Relaxed structures: Sc4AgZn5

Films of Sc4AgZn5 with (110) faces were cut to different thicknesses. Each has the bulk's composition, and bare surfaces. The in-plane lattice was held at the bulk's, and all atoms relaxed.

The (110) surface of Sc4AgZn5 (P4/mmm), 4.6 Å film, relaxed in r2SCAN:
20
Lattice="16.3249 0 0 0 4.6726 0 0 0 15.3167" pbc="T T F"
Ag 0 2.336 6.202
Sc 2.987 2.336 6.469
Sc 6.364 2.336 6.503
Sc 9.961 2.336 6.503
Sc 13.338 2.336 6.469
Zn 1.291 0 6.586
Zn 4.674 0 6.619
Zn 11.65 0 6.619
Zn 15.034 0 6.586
Zn 8.162 0 6.755
Zn 8.162 2.336 8.561
Zn 1.291 2.336 8.731
Zn 4.674 2.336 8.698
Zn 11.65 2.336 8.698
Zn 15.034 2.336 8.731
Sc 2.987 0 8.848
Sc 6.364 0 8.813
Sc 9.961 0 8.813
Sc 13.338 0 8.848
Ag 0 0 9.114

The (110) surface of Sc4AgZn5 (P4/mmm), 4.6 Å film, relaxed in PBEsol:
20
Lattice="16.1697 0 0 0 4.6334 0 0 0 15.3167" pbc="T T F"
Ag 0 2.317 6.236
Sc 2.959 2.317 6.48
Sc 6.328 2.317 6.516
Sc 9.841 2.317 6.516
Sc 13.21 2.317 6.48
Zn 1.291 0 6.587
Zn 14.879 0 6.587
Zn 4.635 0 6.653
Zn 8.085 0 6.73
Zn 11.535 0 6.653
Zn 8.085 2.317 8.586
Zn 1.291 2.317 8.73
Zn 4.635 2.317 8.663
Zn 11.535 2.317 8.663
Zn 14.879 2.317 8.73
Sc 2.959 0 8.837
Sc 6.328 0 8.8
Sc 9.841 0 8.8
Sc 13.21 0 8.837
Ag 0 0 9.081

The (110) surface of Sc4AgZn5 (P4/mmm), 6.9 Å film, relaxed in r2SCAN:
30
Lattice="16.3249 0 0 0 4.6726 0 0 0 17.6333" pbc="T T F"
Sc 3.103 2.336 6.392
Sc 13.222 2.336 6.392
Zn 1.358 0 6.486
Zn 4.742 0 6.518
Zn 11.583 0 6.518
Zn 14.967 0 6.486
Sc 6.436 2.336 6.481
Sc 9.889 2.336 6.481
Zn 8.162 0 6.608
Ag 0 2.336 6.597
Ag 0 0 8.817
Sc 3.081 0 8.817
Sc 6.431 0 8.817
Sc 9.894 0 8.817
Sc 13.243 0 8.817
Zn 1.5 2.336 8.817
Zn 4.75 2.336 8.817
Zn 8.162 2.336 8.817
Zn 11.574 2.336 8.817
Zn 14.825 2.336 8.817
Zn 8.162 0 11.025
Ag 0 2.336 11.036
Zn 1.358 0 11.147
Zn 4.742 0 11.115
Zn 11.583 0 11.115
Zn 14.967 0 11.147
Sc 3.103 2.336 11.241
Sc 6.436 2.336 11.153
Sc 9.889 2.336 11.153
Sc 13.222 2.336 11.241

The (110) surface of Sc4AgZn5 (P4/mmm), 6.9 Å film, relaxed in PBEsol:
30
Lattice="16.1697 0 0 0 4.6334 0 0 0 17.6333" pbc="T T F"
Sc 3.072 2.317 6.419
Sc 13.098 2.317 6.419
Zn 1.355 0 6.494
Zn 14.814 0 6.494
Sc 6.377 2.317 6.512
Sc 9.793 2.317 6.512
Zn 4.696 0 6.551
Zn 8.085 0 6.634
Zn 11.473 0 6.551
Ag 0 2.317 6.611
Ag 0 0 8.817
Sc 3.044 0 8.817
Sc 6.366 0 8.817
Sc 9.804 0 8.817
Sc 13.126 0 8.817
Zn 1.481 2.317 8.817
Zn 4.702 2.317 8.817
Zn 8.085 2.317 8.817
Zn 11.468 2.317 8.817
Zn 14.689 2.317 8.817
Zn 8.085 0 10.999
Ag 0 2.317 11.023
Zn 1.355 0 11.139
Zn 4.696 0 11.083
Zn 11.473 0 11.083
Zn 14.814 0 11.139
Sc 6.377 2.317 11.122
Sc 9.793 2.317 11.122
Sc 3.072 2.317 11.214
Sc 13.098 2.317 11.214

The (110) surface of Sc4AgZn5 (P4/mmm), 9.3 Å film, relaxed in r2SCAN:
40
Lattice="16.3249 0 0 0 4.6726 0 0 0 19.95" pbc="T T F"
Sc 3.082 2.336 6.352
Sc 6.458 2.336 6.427
Sc 9.867 2.336 6.427
Sc 13.243 2.336 6.352
Zn 4.787 0 6.533
Zn 11.538 0 6.533
Ag 0 2.336 6.468
Zn 1.326 0 6.605
Zn 8.162 0 6.584
Zn 14.999 0 6.605
Zn 1.493 2.336 8.687
Zn 4.792 2.336 8.723
Zn 8.162 2.336 8.722
Zn 11.533 2.336 8.723
Zn 14.832 2.336 8.687
Sc 3.14 0 8.787
Sc 13.185 0 8.787
Sc 6.473 0 8.859
Sc 9.852 0 8.859
Ag 0 0 9.059
Ag 0 2.336 10.891
Sc 6.473 2.336 11.091
Sc 9.852 2.336 11.091
Zn 4.792 0 11.227
Zn 8.162 0 11.228
Zn 11.533 0 11.227
Sc 3.14 2.336 11.163
Sc 13.185 2.336 11.163
Zn 1.493 0 11.263
Zn 14.832 0 11.263
Zn 1.326 2.336 13.345
Zn 14.999 2.336 13.345
Zn 4.787 2.336 13.417
Zn 8.162 2.336 13.366
Zn 11.538 2.336 13.417
Ag 0 0 13.482
Sc 6.458 0 13.523
Sc 9.867 0 13.523
Sc 3.082 0 13.598
Sc 13.243 0 13.598

The (110) surface of Sc4AgZn5 (P4/mmm), 9.3 Å film, relaxed in PBEsol:
40
Lattice="16.1697 0 0 0 4.6334 0 0 0 19.95" pbc="T T F"
Sc 3.052 2.317 6.391
Sc 13.117 2.317 6.391
Ag 0 2.317 6.49
Sc 6.399 2.317 6.468
Sc 9.771 2.317 6.468
Zn 1.326 0 6.62
Zn 4.743 0 6.578
Zn 8.085 0 6.625
Zn 11.427 0 6.578
Zn 14.843 0 6.62
Zn 1.474 2.317 8.702
Zn 4.746 2.317 8.737
Zn 8.085 2.317 8.738
Zn 11.423 2.317 8.737
Zn 14.696 2.317 8.702
Sc 3.106 0 8.802
Sc 13.064 0 8.802
Sc 6.409 0 8.873
Sc 9.761 0 8.873
Ag 0 0 9.05
Ag 0 2.317 10.9
Sc 3.106 2.317 11.148
Sc 6.409 2.317 11.077
Sc 9.761 2.317 11.077
Sc 13.064 2.317 11.148
Zn 1.474 0 11.248
Zn 4.746 0 11.213
Zn 8.085 0 11.212
Zn 11.423 0 11.213
Zn 14.696 0 11.248
Zn 1.326 2.317 13.33
Zn 8.085 2.317 13.325
Zn 14.843 2.317 13.33
Zn 4.743 2.317 13.372
Zn 11.427 2.317 13.372
Ag 0 0 13.46
Sc 6.399 0 13.482
Sc 9.771 0 13.482
Sc 3.052 0 13.559
Sc 13.117 0 13.559
